Relaxed structures: Ga4SnSb2Te

In Ga4SnSb2Te, one Te atom in 4 was replaced by Cl, Se or Bi. All runs used one cell of 32 atoms, in which the atoms and the lattice relaxed.

Ga4SnSb2Te (I-42m), relaxed in BEEF-vdW (VASP):
{"group": "I-42m", "cell": {"a": 6.313, "c": 12.605}, "sites": [["Ga", "8i", 0.2408, 0.2408, 0.8731], ["Sb", "4d", 0, 0.5, 0.25], ["Sn", "2a", 0, 0, 0], ["Te", "2b", 0, 0, 0.5]]}

Ga4SnSb2Te (I-42m), relaxed in r2SCAN+D3(BJ)-ATM (our DFT code):
{"group": "I-42m", "cell": {"a": 6.144, "c": 12.298}, "sites": [["Ga", "8i", 0.2407, 0.2407, 0.8734], ["Sb", "4d", 0, 0.5, 0.25], ["Sn", "2a", 0, 0, 0], ["Te", "2b", 0, 0, 0.5]]}

Ga4SnSb2Te (I-42m), relaxed in HSEsol (our DFT code):
{"group": "I-42m", "cell": {"a": 6.108, "c": 12.247}, "sites": [["Ga", "8i", 0.2411, 0.2411, 0.8735], ["Sb", "4d", 0, 0.5, 0.25], ["Sn", "2a", 0, 0, 0], ["Te", "2b", 0, 0, 0.5]]}

Ga4SnSb2Te (I-42m), relaxed in HSE06 (our DFT code):
{"group": "I-42m", "cell": {"a": 6.172, "c": 12.403}, "sites": [["Ga", "8i", 0.2406, 0.2406, 0.8734], ["Sb", "4d", 0, 0.5, 0.25], ["Sn", "2a", 0, 0, 0], ["Te", "2b", 0, 0, 0.5]]}

Cl substituting for Te in Ga4SnSb2Te (I-42m), 1 in 4, relaxed in r2SCAN (our DFT code):
{"group": "I-4m2", "cell": {"a": 8.733, "c": 24.794}, "sites": [["Cl", "2b", 0, 0, 0.5], ["Ga", "8i", 0, 0.2397, 0.6875], ["Ga", "8i", 0, 0.2421, 0.1862], ["Ga", "8i", 0, 0.2572, 0.9361], ["Ga", "8i", 0, 0.2652, 0.4359], ["Sb", "16j", 0.2485, 0.2495, 0.6251], ["Sn", "4e", 0, 0, 0.249], ["Sn", "4f", 0, 0.5, 0.5022], ["Te", "2a", 0, 0, 0], ["Te", "2c", 0, 0.5, 0.25], ["Te", "2d", 0, 0.5, 0.75]]}

Cl substituting for Te in Ga4SnSb2Te (I-42m), 1 in 4, relaxed in PBEsol (our DFT code):
{"group": "I-4m2", "cell": {"a": 8.706, "c": 24.635}, "sites": [["Cl", "2b", 0, 0, 0.5], ["Ga", "8i", 0, 0.24, 0.688], ["Ga", "8i", 0, 0.2439, 0.1859], ["Ga", "8i", 0, 0.2564, 0.936], ["Ga", "8i", 0, 0.263, 0.4365], ["Sb", "16j", 0.2478, 0.2492, 0.6251], ["Sn", "4e", 0, 0, 0.2483], ["Sn", "4f", 0, 0.5, 0.5023], ["Te", "2a", 0, 0, 0], ["Te", "2c", 0, 0.5, 0.25], ["Te", "2d", 0, 0.5, 0.75]]}

Cl substituting for Te in Ga4SnSb2Te (I-42m), 1 in 4, relaxed in BEEF-vdW (VASP):
{"group": "I-4m2", "cell": {"a": 8.943, "c": 25.365}, "sites": [["Cl", "2b", 0, 0, 0.5], ["Ga", "8i", 0, 0.2396, 0.6879], ["Ga", "8i", 0, 0.2432, 0.186], ["Ga", "8i", 0, 0.2564, 0.9358], ["Ga", "8i", 0, 0.2676, 0.4348], ["Sb", "16j", 0.2481, 0.2502, 0.6255], ["Sn", "4e", 0, 0, 0.2485], ["Sn", "4f", 0, 0.5, 0.5027], ["Te", "2a", 0, 0, 0], ["Te", "2c", 0, 0.5, 0.25], ["Te", "2d", 0, 0.5, 0.75]]}

Cl substituting for Te in Ga4SnSb2Te (I-42m), 1 in 4, relaxed in r2SCAN+D3(BJ)-ATM (our DFT code):
{"group": "I-4m2", "cell": {"a": 8.69, "c": 24.672}, "sites": [["Cl", "2b", 0, 0, 0.5], ["Ga", "8i", 0, 0.2398, 0.6873], ["Ga", "8i", 0, 0.2422, 0.1862], ["Ga", "8i", 0, 0.257, 0.9361], ["Ga", "8i", 0, 0.2638, 0.4365], ["Sb", "16j", 0.2487, 0.2491, 0.6249], ["Sn", "4e", 0, 0, 0.2491], ["Sn", "4f", 0, 0.5, 0.5022], ["Te", "2a", 0, 0, 0], ["Te", "2c", 0, 0.5, 0.25], ["Te", "2d", 0, 0.5, 0.75]]}

Cl substituting for Te in Ga4SnSb2Te (I-42m), 1 in 4, relaxed in HSE06 (our DFT code):
{"group": "I-4m2", "cell": {"a": 8.738, "c": 24.91}, "sites": [["Cl", "2b", 0, 0, 0.5], ["Ga", "8i", 0, 0.24, 0.6873], ["Ga", "8i", 0, 0.2417, 0.1864], ["Ga", "8i", 0, 0.2568, 0.9361], ["Ga", "8i", 0, 0.2657, 0.4357], ["Sb", "16j", 0.249, 0.2498, 0.6252], ["Sn", "4e", 0, 0, 0.2494], ["Sn", "4f", 0, 0.5, 0.5022], ["Te", "2a", 0, 0, 0], ["Te", "2c", 0, 0.5, 0.25], ["Te", "2d", 0, 0.5, 0.75]]}

Se substituting for Te in Ga4SnSb2Te (I-42m), 1 in 4, relaxed in r2SCAN (our DFT code):
{"group": "I-4m2", "cell": {"a": 8.691, "c": 24.591}, "sites": [["Ga", "8i", 0, 0.239, 0.6876], ["Ga", "8i", 0, 0.2439, 0.1849], ["Ga", "8i", 0, 0.2494, 0.44], ["Ga", "8i", 0, 0.26, 0.9363], ["Sb", "16j", 0.2473, 0.2473, 0.6241], ["Se", "2b", 0, 0, 0.5], ["Sn", "4e", 0, 0, 0.2476], ["Sn", "4f", 0, 0.5, 0.5002], ["Te", "2a", 0, 0, 0], ["Te", "2c", 0, 0.5, 0.25], ["Te", "2d", 0, 0.5, 0.75]]}

Se substituting for Te in Ga4SnSb2Te (I-42m), 1 in 4, relaxed in PBEsol (our DFT code):
{"group": "I-4m2", "cell": {"a": 8.673, "c": 24.439}, "sites": [["Ga", "8i", 0, 0.2397, 0.6877], ["Ga", "8i", 0, 0.2449, 0.1849], ["Ga", "8i", 0, 0.2481, 0.4402], ["Ga", "8i", 0, 0.2592, 0.9364], ["Sb", "16j", 0.2471, 0.2472, 0.3759], ["Se", "2b", 0, 0, 0.5], ["Sn", "4e", 0, 0, 0.2474], ["Sn", "4f", 0, 0.5, 0.5001], ["Te", "2a", 0, 0, 0], ["Te", "2c", 0, 0.5, 0.25], ["Te", "2d", 0, 0.5, 0.75]]}

Se substituting for Te in Ga4SnSb2Te (I-42m), 1 in 4, relaxed in BEEF-vdW (VASP):
{"group": "I-4m2", "cell": {"a": 8.894, "c": 25.109}, "sites": [["Ga", "8i", 0, 0.2391, 0.6874], ["Ga", "8i", 0, 0.244, 0.185], ["Ga", "8i", 0, 0.2494, 0.4399], ["Ga", "8i", 0, 0.2597, 0.9361], ["Sb", "16j", 0.2473, 0.2475, 0.3758], ["Se", "2b", 0, 0, 0.5], ["Sn", "4e", 0, 0, 0.2477], ["Sn", "4f", 0, 0.5, 0.5004], ["Te", "2a", 0, 0, 0], ["Te", "2c", 0, 0.5, 0.25], ["Te", "2d", 0, 0.5, 0.75]]}

Se substituting for Te in Ga4SnSb2Te (I-42m), 1 in 4, relaxed in r2SCAN+D3(BJ)-ATM (our DFT code):
{"group": "I-4m2", "cell": {"a": 8.654, "c": 24.477}, "sites": [["Ga", "8i", 0, 0.2391, 0.6877], ["Ga", "8i", 0, 0.2442, 0.1849], ["Ga", "8i", 0, 0.249, 0.4401], ["Ga", "8i", 0, 0.2599, 0.9364], ["Sb", "16j", 0.2472, 0.2472, 0.6241], ["Se", "2b", 0, 0, 0.5], ["Sn", "4e", 0, 0, 0.2475], ["Sn", "4f", 0, 0.5, 0.5001], ["Te", "2a", 0, 0, 0], ["Te", "2c", 0, 0.5, 0.25], ["Te", "2d", 0, 0.5, 0.75]]}

Se substituting for Te in Ga4SnSb2Te (I-42m), 1 in 4, relaxed in HSEsol (our DFT code):
{"group": "I-4m2", "cell": {"a": 8.603, "c": 24.379}, "sites": [["Ga", "8i", 0, 0.2393, 0.6878], ["Ga", "8i", 0, 0.2448, 0.1849], ["Ga", "8i", 0, 0.2486, 0.4401], ["Ga", "8i", 0, 0.2596, 0.9364], ["Sb", "16j", 0.247, 0.2472, 0.6241], ["Se", "2b", 0, 0, 0.5], ["Sn", "4e", 0, 0, 0.2473], ["Sn", "4f", 0, 0.5, 0.5], ["Te", "2a", 0, 0, 0], ["Te", "2c", 0, 0.5, 0.25], ["Te", "2d", 0, 0.5, 0.75]]}

Se substituting for Te in Ga4SnSb2Te (I-42m), 1 in 4, relaxed in HSE06 (our DFT code):
{"group": "I-4m2", "cell": {"a": 8.694, "c": 24.689}, "sites": [["Ga", "8i", 0, 0.2391, 0.6875], ["Ga", "8i", 0, 0.2439, 0.185], ["Ga", "8i", 0, 0.2494, 0.4399], ["Ga", "8i", 0, 0.2599, 0.9363], ["Sb", "16j", 0.2473, 0.2473, 0.3759], ["Se", "2b", 0, 0, 0.5], ["Sn", "4e", 0, 0, 0.2477], ["Sn", "4f", 0, 0.5, 0.5002], ["Te", "2a", 0, 0, 0], ["Te", "2c", 0, 0.5, 0.25], ["Te", "2d", 0, 0.5, 0.75]]}

Bi substituting for Te in Ga4SnSb2Te (I-42m), 1 in 4, relaxed in r2SCAN (our DFT code):
{"group": "I-4m2", "cell": {"a": 8.696, "c": 24.905}, "sites": [["Bi", "2b", 0, 0, 0.5], ["Ga", "8i", 0, 0.2374, 0.188], ["Ga", "8i", 0, 0.2423, 0.6855], ["Ga", "8i", 0, 0.2559, 0.4359], ["Ga", "8i", 0, 0.2604, 0.9373], ["Sb", "16j", 0.2472, 0.2491, 0.1251], ["Sn", "4e", 0, 0, 0.2524], ["Sn", "4f", 0, 0.5, 0.0013], ["Te", "2a", 0, 0, 0], ["Te", "2c", 0, 0.5, 0.25], ["Te", "2d", 0, 0.5, 0.75]]}

Bi substituting for Te in Ga4SnSb2Te (I-42m), 1 in 4, relaxed in PBEsol (our DFT code):
{"group": "I-4m2", "cell": {"a": 8.664, "c": 24.783}, "sites": [["Bi", "2b", 0, 0, 0.5], ["Ga", "8i", 0, 0.2377, 0.1883], ["Ga", "8i", 0, 0.2434, 0.6854], ["Ga", "8i", 0, 0.2555, 0.4358], ["Ga", "8i", 0, 0.2598, 0.9375], ["Sb", "16j", 0.2469, 0.2488, 0.1251], ["Sn", "4e", 0, 0, 0.2527], ["Sn", "4f", 0, 0.5, 0.0015], ["Te", "2a", 0, 0, 0], ["Te", "2c", 0, 0.5, 0.25], ["Te", "2d", 0, 0.5, 0.75]]}

Bi substituting for Te in Ga4SnSb2Te (I-42m), 1 in 4, relaxed in BEEF-vdW (VASP):
{"group": "I-4m2", "cell": {"a": 8.892, "c": 25.491}, "sites": [["Bi", "2b", 0, 0, 0.5], ["Ga", "8i", 0, 0.2371, 0.1881], ["Ga", "8i", 0, 0.2428, 0.6854], ["Ga", "8i", 0, 0.2555, 0.4353], ["Ga", "8i", 0, 0.2605, 0.9374], ["Sb", "16j", 0.247, 0.2486, 0.1252], ["Sn", "4e", 0, 0, 0.2526], ["Sn", "4f", 0, 0.5, 0.0016], ["Te", "2a", 0, 0, 0], ["Te", "2c", 0, 0.5, 0.25], ["Te", "2d", 0, 0.5, 0.75]]}

Bi substituting for Te in Ga4SnSb2Te (I-42m), 1 in 4, relaxed in r2SCAN+D3(BJ)-ATM (our DFT code):
{"group": "I-4m2", "cell": {"a": 8.658, "c": 24.798}, "sites": [["Bi", "2b", 0, 0, 0.5], ["Ga", "8i", 0, 0.2375, 0.1882], ["Ga", "8i", 0, 0.2427, 0.6855], ["Ga", "8i", 0, 0.2559, 0.4359], ["Ga", "8i", 0, 0.2601, 0.9373], ["Sb", "16j", 0.2471, 0.249, 0.1251], ["Sn", "4e", 0, 0, 0.2525], ["Sn", "4f", 0, 0.5, 0.0013], ["Te", "2a", 0, 0, 0], ["Te", "2c", 0, 0.5, 0.25], ["Te", "2d", 0, 0.5, 0.75]]}

Bi substituting for Te in Ga4SnSb2Te (I-42m), 1 in 4, relaxed in HSE06 (our DFT code):
{"group": "I-4m2", "cell": {"a": 8.694, "c": 25.05}, "sites": [["Bi", "2b", 0, 0, 0.5], ["Ga", "8i", 0, 0.2374, 0.1882], ["Ga", "8i", 0, 0.2426, 0.6855], ["Ga", "8i", 0, 0.2558, 0.4354], ["Ga", "8i", 0, 0.2599, 0.9372], ["Sb", "16j", 0.247, 0.2487, 0.1252], ["Sn", "4e", 0, 0, 0.2525], ["Sn", "4f", 0, 0.5, 0.001], ["Te", "2a", 0, 0, 0], ["Te", "2c", 0, 0.5, 0.25], ["Te", "2d", 0, 0.5, 0.75]]}
